Relaxed structures: Y2Mn2O7

In Y2Mn2O7, the spins of the Mn atoms were started parallel, alternating in sign from one plane of Mn to the next, or absent. The atoms, the lattice and the sizes of the moments relaxed in each state.

Y2Mn2O7 (Fd-3m), spins ferromagnetic, relaxed in PBEsol (VASP):
{"group": "Fd-3m", "origin": 2, "cell": {"a": 9.855}, "sites": [["Mn", "16d", 0, 0, 0.5], ["O", "8a", 0.125, 0.125, 0.125], ["O", "48f", 0.0782, 0.375, 0.875], ["Y", "16c", 0, 0, 0]]}

Y2Mn2O7 (started in Fd-3m), spins alternating (001) planes, relaxed in PBEsol (VASP):
{"group": "I4_1/amd", "origin": 2, "cell": {"a": 6.967, "c": 9.841}, "sites": [["Mn", "8c", 0, 0, 0], ["O", "4b", 0, 0.25, 0.375], ["O", "8e", 0, 0.25, 0.0787], ["O", "16g", 0.2024, 0.0476, 0.875], ["Y", "8d", 0, 0, 0.5]]}

Y2Mn2O7 (Fd-3m), no spin, relaxed in PBEsol (VASP):
{"group": "Fd-3m", "origin": 2, "cell": {"a": 9.794}, "sites": [["Mn", "16c", 0, 0, 0], ["O", "8b", 0.125, 0.125, 0.625], ["O", "48f", 0.0742, 0.375, 0.375], ["Y", "16d", 0, 0, 0.5]]}
